Relaxed structures: LuAu3As2

Hydrostatic pressure was applied to LuAu3As2. The atoms and the lattice relaxed at each pressure.

LuAu3As2 (C2/m), relaxed in r2SCAN (VASP) (doubtful: it relaxed to a cell whose proportions differ from the given one's by over 8%):
{"group": "C2/m", "cell": {"a": 16.146, "b": 4.212, "c": 8.266, "beta": 113.02}, "sites": [["As", "4i", 0.0311, 0.5, 0.2275], ["As", "4i", 0.1998, 0, 0.7153], ["Au", "4i", 0.0617, 0, 0.794], ["Au", "4i", 0.1616, 0.5, 0.5235], ["Au", "4i", 0.1725, 0.5, 0.9938], ["Lu", "4i", 0.1442, 0, 0.2253]]}

LuAu3As2 (C2/m), at 2.5 GPa, relaxed in PBEsol (VASP):
{"group": "C2/m", "cell": {"a": 15.501, "b": 4.244, "c": 7.284, "beta": 107.05}, "sites": [["As", "4i", 0.0158, 0.5, 0.2194], ["As", "4i", 0.23, 0, 0.6764], ["Au", "4i", 0.075, 0, 0.788], ["Au", "4i", 0.1354, 0.5, 0.5417], ["Au", "4i", 0.1873, 0.5, 0.9645], ["Lu", "4i", 0.1349, 0, 0.2244]]}

LuAu3As2 (C2/m), at 5 GPa, relaxed in PBEsol (VASP):
{"group": "C2/m", "cell": {"a": 15.365, "b": 4.236, "c": 7.172, "beta": 106.66}, "sites": [["As", "4i", 0.015, 0.5, 0.216], ["As", "4i", 0.2312, 0, 0.6729], ["Au", "4i", 0.0748, 0, 0.7841], ["Au", "4i", 0.1335, 0.5, 0.5426], ["Au", "4i", 0.1875, 0.5, 0.9642], ["Lu", "4i", 0.1346, 0, 0.2243]]}

LuAu3As2 (C2/m), at 7.5 GPa, relaxed in PBEsol (VASP):
{"group": "C2/m", "cell": {"a": 15.237, "b": 4.23, "c": 7.092, "beta": 106.49}, "sites": [["As", "4i", 0.0144, 0.5, 0.2127], ["As", "4i", 0.2318, 0, 0.6704], ["Au", "4i", 0.0743, 0, 0.781], ["Au", "4i", 0.132, 0.5, 0.543], ["Au", "4i", 0.1875, 0.5, 0.9641], ["Lu", "4i", 0.1346, 0, 0.2245]]}

LuAu3As2 (C2/m), at 10 GPa, relaxed in PBEsol (VASP) (doubtful):
{"group": "C2/m", "cell": {"a": 15.127, "b": 4.22, "c": 7.023, "beta": 106.34}, "sites": [["As", "4i", 0.0139, 0.5, 0.2102], ["As", "4i", 0.2324, 0, 0.6683], ["Au", "4i", 0.0738, 0, 0.7784], ["Au", "4i", 0.1308, 0.5, 0.543], ["Au", "4i", 0.1875, 0.5, 0.9638], ["Lu", "4i", 0.1345, 0, 0.2241]]}

LuAu3As2 (C2/m), at 10 GPa, relaxed in r2SCAN (VASP) (doubtful: this method may have relaxed the cell to another structure than the given one):
{"group": "C2/m", "cell": {"a": 15.328, "b": 4.211, "c": 7.283, "beta": 108.72}, "sites": [["As", "4i", 0.0164, 0.5, 0.2128], ["As", "4i", 0.2272, 0, 0.6789], ["Au", "4i", 0.0712, 0, 0.7814], ["Au", "4i", 0.1325, 0.5, 0.5425], ["Au", "4i", 0.1853, 0.5, 0.9664], ["Lu", "4i", 0.1373, 0, 0.231]]}
